Relaxed structures: Nb2TiWO8

A uniaxial stress strained Nb2TiWO8 along [001]. Positive strain is tensile. Indices refer to the conventional cell of the ordered crystal (Cm). The atoms and the rest of the lattice relaxed, so that the only stress is the imposed one.

Nb2TiWO8 (Cm), unstable to distortion according to a learned potential, relaxed in r2SCAN:
{"group": "Cm", "cell": {"a": 12.499, "b": 3.989, "c": 6.394, "beta": 107.59}, "sites": [["Nb", "2a", 0.107, 0, 0.1924], ["Nb", "2a", 0.2945, 0.5, 0.2054], ["O", "2a", 0.0528, 0, 0.8266], ["O", "2a", 0.1166, 0.5, 0.1675], ["O", "2a", 0.1513, 0, 0.5044], ["O", "2a", 0.225, 0.5, 0.8276], ["O", "2a", 0.2848, 0, 0.1824], ["O", "2a", 0.3471, 0.5, 0.5025], ["O", "2a", 0.3694, 0, 0.8213], ["O", "2a", 0.4398, 0.5, 0.1451], ["Ti", "2a", 0.4038, 0.5, 0.8088], ["W", "2a", 0.2079, 0, 0.8162]]}

Nb2TiWO8 (Cm), unstable to distortion according to a learned potential, relaxed in PBEsol:
{"group": "Cm", "cell": {"a": 12.356, "b": 3.993, "c": 6.368, "beta": 108.01}, "sites": [["Nb", "2a", 0.1078, 0, 0.1928], ["Nb", "2a", 0.292, 0.5, 0.198], ["O", "2a", 0.0531, 0, 0.8294], ["O", "2a", 0.1143, 0.5, 0.1709], ["O", "2a", 0.1537, 0, 0.5061], ["O", "2a", 0.2208, 0.5, 0.8236], ["O", "2a", 0.287, 0, 0.1849], ["O", "2a", 0.3456, 0.5, 0.5009], ["O", "2a", 0.3738, 0, 0.8238], ["O", "2a", 0.4405, 0.5, 0.1468], ["Ti", "2a", 0.4008, 0.5, 0.8047], ["W", "2a", 0.2104, 0, 0.8182]]}

Nb2TiWO8 (Cm), -1.5% uniaxial strain along [001], relaxed in r2SCAN:
{"group": "Cm", "cell": {"a": 12.514, "b": 3.994, "c": 6.279, "beta": 106.21}, "sites": [["Nb", "2a", 0.1073, 0, 0.1893], ["Nb", "2a", 0.2926, 0.5, 0.2036], ["O", "2a", 0.0523, 0, 0.8224], ["O", "2a", 0.1155, 0.5, 0.1699], ["O", "2a", 0.1526, 0, 0.5049], ["O", "2a", 0.2268, 0.5, 0.8284], ["O", "2a", 0.2864, 0, 0.1884], ["O", "2a", 0.3446, 0.5, 0.5033], ["O", "2a", 0.3689, 0, 0.8194], ["O", "2a", 0.4388, 0.5, 0.1422], ["Ti", "2a", 0.4052, 0.5, 0.8079], ["W", "2a", 0.209, 0, 0.8202]]}

Nb2TiWO8 (Cm), -1.5% uniaxial strain along [001], relaxed in PBEsol:
{"group": "Cm", "cell": {"a": 12.4, "b": 3.994, "c": 6.254, "beta": 106.62}, "sites": [["Nb", "2a", 0.1072, 0, 0.1893], ["Nb", "2a", 0.2908, 0.5, 0.1982], ["O", "2a", 0.0528, 0, 0.8242], ["O", "2a", 0.1139, 0.5, 0.1713], ["O", "2a", 0.1547, 0, 0.5057], ["O", "2a", 0.2229, 0.5, 0.8244], ["O", "2a", 0.287, 0, 0.1888], ["O", "2a", 0.3437, 0.5, 0.5024], ["O", "2a", 0.3728, 0, 0.8222], ["O", "2a", 0.4397, 0.5, 0.1466], ["Ti", "2a", 0.4033, 0.5, 0.8065], ["W", "2a", 0.2112, 0, 0.8204]]}

Nb2TiWO8 (Cm), -0.75% uniaxial strain along [001], relaxed in r2SCAN:
{"group": "Cm", "cell": {"a": 12.51, "b": 3.992, "c": 6.328, "beta": 106.83}, "sites": [["Nb", "2a", 0.1073, 0, 0.1904], ["Nb", "2a", 0.2935, 0.5, 0.2044], ["O", "2a", 0.0524, 0, 0.8238], ["O", "2a", 0.1161, 0.5, 0.1685], ["O", "2a", 0.152, 0, 0.5047], ["O", "2a", 0.2261, 0.5, 0.8283], ["O", "2a", 0.286, 0, 0.1863], ["O", "2a", 0.3455, 0.5, 0.503], ["O", "2a", 0.3688, 0, 0.82], ["O", "2a", 0.4392, 0.5, 0.1433], ["Ti", "2a", 0.4046, 0.5, 0.8084], ["W", "2a", 0.2084, 0, 0.8189]]}

Nb2TiWO8 (Cm), -0.75% uniaxial strain along [001], relaxed in PBEsol:
{"group": "Cm", "cell": {"a": 12.382, "b": 3.993, "c": 6.303, "beta": 107.24}, "sites": [["Nb", "2a", 0.1076, 0, 0.1909], ["Nb", "2a", 0.2913, 0.5, 0.1977], ["O", "2a", 0.0528, 0, 0.8264], ["O", "2a", 0.1141, 0.5, 0.1711], ["O", "2a", 0.1541, 0, 0.506], ["O", "2a", 0.2219, 0.5, 0.824], ["O", "2a", 0.2872, 0, 0.1875], ["O", "2a", 0.3446, 0.5, 0.5015], ["O", "2a", 0.3733, 0, 0.823], ["O", "2a", 0.4401, 0.5, 0.1466], ["Ti", "2a", 0.4022, 0.5, 0.8055], ["W", "2a", 0.2109, 0, 0.8198]]}

Nb2TiWO8 (Cm), +0.75% uniaxial strain along [001], relaxed in r2SCAN:
{"group": "Cm", "cell": {"a": 12.493, "b": 3.987, "c": 6.425, "beta": 107.91}, "sites": [["Nb", "2a", 0.1067, 0, 0.1926], ["Nb", "2a", 0.2951, 0.5, 0.207], ["O", "2a", 0.0532, 0, 0.8275], ["O", "2a", 0.117, 0.5, 0.1671], ["O", "2a", 0.1512, 0, 0.5039], ["O", "2a", 0.2247, 0.5, 0.8277], ["O", "2a", 0.2837, 0, 0.1794], ["O", "2a", 0.3479, 0.5, 0.5027], ["O", "2a", 0.3697, 0, 0.8219], ["O", "2a", 0.44, 0.5, 0.1465], ["Ti", "2a", 0.4035, 0.5, 0.8098], ["W", "2a", 0.2074, 0, 0.8139]]}

Nb2TiWO8 (Cm), +0.75% uniaxial strain along [001], relaxed in PBEsol:
{"group": "Cm", "cell": {"a": 12.347, "b": 3.992, "c": 6.4, "beta": 108.36}, "sites": [["Nb", "2a", 0.108, 0, 0.1938], ["Nb", "2a", 0.2924, 0.5, 0.1982], ["O", "2a", 0.0533, 0, 0.8309], ["O", "2a", 0.1144, 0.5, 0.1709], ["O", "2a", 0.1533, 0, 0.5062], ["O", "2a", 0.2205, 0.5, 0.8235], ["O", "2a", 0.2869, 0, 0.1837], ["O", "2a", 0.3462, 0.5, 0.5005], ["O", "2a", 0.3739, 0, 0.8241], ["O", "2a", 0.4406, 0.5, 0.1467], ["Ti", "2a", 0.4003, 0.5, 0.8042], ["W", "2a", 0.2102, 0, 0.8174]]}

Nb2TiWO8 (Cm), +1.5% uniaxial strain along [001], relaxed in r2SCAN:
{"group": "Cm", "cell": {"a": 12.725, "b": 3.913, "c": 6.474, "beta": 108.25}, "sites": [["Nb", "2a", 0.0942, 0, 0.1666], ["Nb", "2a", 0.2994, 0.5, 0.231], ["O", "2a", 0.0608, 0, 0.8252], ["O", "2a", 0.1216, 0.5, 0.1562], ["O", "2a", 0.1502, 0, 0.4968], ["O", "2a", 0.2308, 0.5, 0.8328], ["O", "2a", 0.2662, 0, 0.1477], ["O", "2a", 0.3515, 0.5, 0.5166], ["O", "2a", 0.3709, 0, 0.8335], ["O", "2a", 0.4379, 0.5, 0.1694], ["Ti", "2a", 0.4106, 0.5, 0.8395], ["W", "2a", 0.2057, 0, 0.7845]]}

Nb2TiWO8 (Cm), +1.5% uniaxial strain along [001], relaxed in PBEsol:
{"group": "Cm", "cell": {"a": 12.333, "b": 3.991, "c": 6.449, "beta": 108.89}, "sites": [["Nb", "2a", 0.1082, 0, 0.1951], ["Nb", "2a", 0.2928, 0.5, 0.1988], ["O", "2a", 0.0537, 0, 0.8331], ["O", "2a", 0.1146, 0.5, 0.171], ["O", "2a", 0.1529, 0, 0.5061], ["O", "2a", 0.22, 0.5, 0.8234], ["O", "2a", 0.2866, 0, 0.1816], ["O", "2a", 0.347, 0.5, 0.5002], ["O", "2a", 0.3741, 0, 0.8245], ["O", "2a", 0.4408, 0.5, 0.1465], ["Ti", "2a", 0.3995, 0.5, 0.8037], ["W", "2a", 0.2098, 0, 0.816]]}

Nb2TiWO8 (Cm), +1.5% uniaxial strain along [001], other dimensions held, relaxed in r2SCAN:
{"group": "Cm", "cell": {"a": 12.522, "b": 3.988, "c": 6.488, "beta": 107.78}, "sites": [["Nb", "2a", 0.0963, 0, 0.1679], ["Nb", "2a", 0.296, 0.5, 0.2313], ["O", "2a", 0.0613, 0, 0.8264], ["O", "2a", 0.1169, 0.5, 0.1565], ["O", "2a", 0.1526, 0, 0.498], ["O", "2a", 0.2309, 0.5, 0.8319], ["O", "2a", 0.2687, 0, 0.1485], ["O", "2a", 0.3493, 0.5, 0.5153], ["O", "2a", 0.3743, 0, 0.8335], ["O", "2a", 0.4363, 0.5, 0.1662], ["Ti", "2a", 0.4093, 0.5, 0.8391], ["W", "2a", 0.2081, 0, 0.7854]]}

Nb2TiWO8 (Cm), +1.5% uniaxial strain along [001], other dimensions held, relaxed in PBEsol:
{"group": "Cm", "cell": {"a": 12.373, "b": 3.992, "c": 6.463, "beta": 108.26}, "sites": [["Nb", "2a", 0.1077, 0, 0.1954], ["Nb", "2a", 0.293, 0.5, 0.2012], ["O", "2a", 0.054, 0, 0.8339], ["O", "2a", 0.115, 0.5, 0.173], ["O", "2a", 0.1529, 0, 0.506], ["O", "2a", 0.221, 0.5, 0.825], ["O", "2a", 0.285, 0, 0.1785], ["O", "2a", 0.3478, 0.5, 0.5], ["O", "2a", 0.3736, 0, 0.8229], ["O", "2a", 0.4403, 0.5, 0.1455], ["Ti", "2a", 0.4003, 0.5, 0.8042], ["W", "2a", 0.2095, 0, 0.8143]]}
